Relaxed structures: VHfCN

In VHfCN, every V atom was replaced by Ti, Nb or Ta. Each began in the structure of VHfCN, and the atoms and the lattice relaxed within its symmetry.

NbHfCN (R3m), held on the lattice of VHfCN, relaxed in PBEsol (VASP):
{"group": "R3m", "cell": {"a": 3.076, "c": 14.932}, "sites": [["C", "3a", 0, 0, 0.2515], ["Hf", "3a", 0, 0, 0.5008], ["N", "3a", 0, 0, 0.7493], ["Nb", "3a", 0, 0, 0.9985]]}
